Relaxed structures: ScInN2

One point defect at a time was put into ScInN2: Sc vacancy; In vacancy; Sc-on-In antisite. The perfect cell has 28 atoms. Its lattice was held, and the atoms relaxed.

A neutral Sc vacancy in ScInN2 (R-3m), 28-atom cell, spin-polarized, relaxed in r2SCAN:
{"group": "R-3", "cell": {"a": 8.621, "c": 15.656}, "sites": [["In", "3a", 0, 0, 0], ["In", "18f", 0.051, 0.8179, 0.6606], ["N", "6c", 0, 0, 0.2475], ["N", "18f", 0.0441, 0.8086, 0.9117], ["N", "18f", 0.0516, 0.7948, 0.4152], ["Sc", "18f", 0.0492, 0.8071, 0.1672]]}

A neutral In vacancy in ScInN2 (R-3m), 28-atom cell, spin-polarized, relaxed in r2SCAN:
{"group": "R-3", "cell": {"a": 8.621, "c": 15.656}, "sites": [["In", "18f", 0.0509, 0.8063, 0.6674], ["N", "6c", 0, 0, 0.2454], ["N", "18f", 0.0441, 0.8085, 0.4194], ["N", "18f", 0.0529, 0.8011, 0.9079], ["Sc", "3b", 0, 0, 0.5], ["Sc", "18f", 0.0512, 0.8176, 0.1622]]}

A neutral Sc-on-In antisite in ScInN2 (R-3m), 28-atom cell, relaxed in r2SCAN:
{"group": "R-3", "cell": {"a": 8.621, "c": 15.656}, "sites": [["In", "18f", 0.0492, 0.8091, 0.6664], ["N", "6c", 0, 0, 0.2475], ["N", "18f", 0.0464, 0.8149, 0.9133], ["N", "18f", 0.0482, 0.8095, 0.4205], ["Sc", "3a", 0, 0, 0], ["Sc", "3b", 0, 0, 0.5], ["Sc", "18f", 0.0471, 0.8098, 0.1669]]}
